Computed properties of KNaSrCaBr6 (R3)

KNaSrCaBr6 was derived from KNaSr2Br6 (R3) by replacing 50% of the Sr by Ca in an ordered pattern.

GPAW relaxed the cell in PBEsol, with GPAW's PBE PAW data sets, plane waves to 500 eV, Gaussian smearing of 0.02 eV. That geometry also served for the hybrid HSE06 (Quantum ESPRESSO). A copy was also relaxed with the machine-learned potential PET-OMAD-S.

Computing times, on virtual CPUs of a shared Intel Xeon server
Method | k-points | One run
PBEsol (GPAW) | 4×4×4 | 2.9 min on 2 CPUs
r2SCAN (GPAW) | 4×4×4 | 6 min on 8 CPUs
mTASK (VASP) | 4×4×4 | not given
HSE06 (Quantum ESPRESSO) | 2×2×2 | not given
DD-r2SCANH (VASP) | 2×2×2 | not given
HSE06+BSE (VASP) | 4×4×4 | not given
PET-OMAD-S | n/a | under 1 s on 1 CPU
One run is the wall time to compute the 10-atom cell from scratch, at fixed geometry with those k-points, plus any analysis of its bands, orbitals and charges, which differs between methods. One run of DD-r2SCANH (VASP) leaves out the run for its permittivity. The time of a method with +BSE in its name includes its semilocal bands and screening, but not the run whose gap it borrows.

The formation energy's elemental references include the Br2 molecule.

{"space_group": "R3 (No. 146, hexagonal axes)", "abc_angstrom": [7.68, 7.68, 19.979], "angles": [90, 90, 120], "sites": [["Na", "3a", 0, 0, 0.4927], ["K", "3a", 0, 0, 0.0031], ["Br", "9b", 0.3392, 0.0281, 0.2207], ["Br", "9b", 0.0311, 0.6272, 0.0534], ["Ca", "3a", 0, 0, 0.2917], ["Sr", "3a", 0, 0, 0.7955]]}

Property | Method and value
Band gap (eV) | PBEsol gives 4.47, HSE06 gives 5.72
Formation energy (eV/atom) | PBEsol gives −2.041, PET-OMAD-S gives −2.019
Volume per atom (Å³) | PBEsol gives 34.02, PET-OMAD-S gives 33.99
Bulk modulus (GPa) | PBEsol gives 21, PET-OMAD-S gives 20

In PBEsol the gap is direct; the valence edge is mainly Br p. mTASK in the program VASP disagrees on the band gap, giving 8.00 eV. The hybrid DD-r2SCANH in the program VASP disagrees on the band gap, giving 7.42 eV. Excitons were added by the Bethe-Salpeter equation (HSE06+BSE, in VASP), on PBEsol bands moved rigidly to the gap of HSE06. The equation's k-mesh and limited bands can put its refractive index 5% off, or 10% near the absorption edge. HSE06's gap is often 1 to 3 eV too narrow in a wide-gap crystal, and about 1 eV in a thin film, which puts the excitons too low by as much, and an index up to 15% too high. In HSE06+BSE, the mean refractive index at 589 nm is 1.87.

At 0 K, PBEsol finds no imaginary vibration at the zone centre.